Crystal record: ErGd2Ni (Pnma)

The starting structure is that of Er3Ni (Pnma), with the Er on one of its sites replaced by Gd.

VASP relaxed the atoms and the lattice in PBE+U, with PBE PAW potentials (Ni_pv, Gd, Er_3), a 520 eV cutoff, Gaussian smearing of 0.1 eV, U = 6 eV on Gd f and 4×3×4 k-points along the computed cell's own vectors. The spins are collinear and spin–orbit coupling is left out, so no moment has an orbital part. An atom's moment is the part within a sphere round it, so the atoms' moments needn't add up to the cell's. In a test, a search of spin orders like the one below ended with antiparallel spins for three in four known antiferromagnets, and with parallel ones for seven in eight ferromagnets.

Computing times, on virtual CPUs of a shared Intel Xeon server
Method | k-points | Work | Runs | Total CPU time
PBE+U (VASP) | 4×3×4 | 1 cell of 16 atoms, relaxed | 5 | 79 h
A total includes any relaxation, mostly from another method's geometry, and further runs for band edges, spin states, other properties or references, whose cells and meshes can differ.

The 4f electrons of Er are frozen in the core, as in Er³⁺, so no computed moment includes theirs. By Hund's rules the free ion has 9 μB, from spin and orbit together, and a crystal's field can lower that. The PBE+U formation energy is against the pure elements, each relaxed by the same method, and has no fitted corrections. In a test on known compounds, such values lay typically 0.05 eV per atom from measured enthalpies, and over 0.18 in one case of ten. It doesn't show whether the crystal is stable against other compounds.

The crystal is orthorhombic (Pnma). Its 16-atom cell in POSCAR format:
ErGd2Ni
1.0
6.9186 0 0
0 9.7333 0
0 0 6.3066
Ni Gd Er
4 8 4
Direct
0.8828 0.25 0.0523
0.3828 0.25 0.4477
0.1172 0.75 0.9477
0.6172 0.75 0.5523
0.6765 0.0665 0.3228
0.1765 0.4335 0.1772
0.3235 0.5665 0.6772
0.8235 0.9335 0.8228
0.3235 0.9335 0.6772
0.8235 0.5665 0.8228
0.6765 0.4335 0.3228
0.1765 0.0665 0.1772
0.5369 0.25 0.8485
0.0369 0.25 0.6515
0.4631 0.75 0.1515
0.9631 0.75 0.3485

Spin moments in μB, without the 4f electrons of Er, in the same order of atoms:
PBE+U: −0.06 −0.06 −0.06 −0.06 7.03 7.03 7.03 7.03 7.03 7.03 7.03 7.03 0.13 0.13 0.13 0.13

Net spin moment of the 16-atom cell, without the 4f electrons of Er: PBE+U gives 60.89 μB
Formation energy: PBE+U gives −0.208 eV/atom
Volume: PBE+U gives 26.54 Å³ per atom

In PBE+U the state given has parallel spins, and no gap or one of under 0.1 eV. Its spins started with sizes of 1.5 μB on Ni and 7 μB on Gd. The crystal was first relaxed from a start with the spin of Gd opposed to those of the 3d metals, and two other patterns of signs were then tried at that geometry. The first state is the one given. The nearest other had antiparallel spins that cancel, and lay 9 meV per atom of Gd above it. So small a difference leaves the true order open. The relaxation kept the symmetry of the atoms and their starting spins. Any distortions of under 0.02 Å were then averaged out.